Relaxed structures: AlN

Biaxial strain was applied to AlN in the (0001) plane. Positive strain is tensile. The atoms and the rest of the lattice relaxed, so that the only stress is the imposed one.

AlN (P63mc), +0.75% biaxial strain in the (0001) plane, relaxed in PBEsol (Quantum ESPRESSO):
{"group": "P6_3mc", "cell": {"a": 3.138, "c": 4.966}, "sites": [["Al", "2b", "1/3", "2/3", 0.998], ["N", "2b", "1/3", "2/3", 0.382]]}

AlN (P63mc), +1.5% biaxial strain in the (0001) plane, other dimensions held, relaxed in PBEsol (Quantum ESPRESSO):
{"group": "P6_3mc", "cell": {"a": 3.162, "c": 4.989}, "sites": [["Al", "2b", "1/3", "2/3", 0.9979], ["N", "2b", "1/3", "2/3", 0.3821]]}
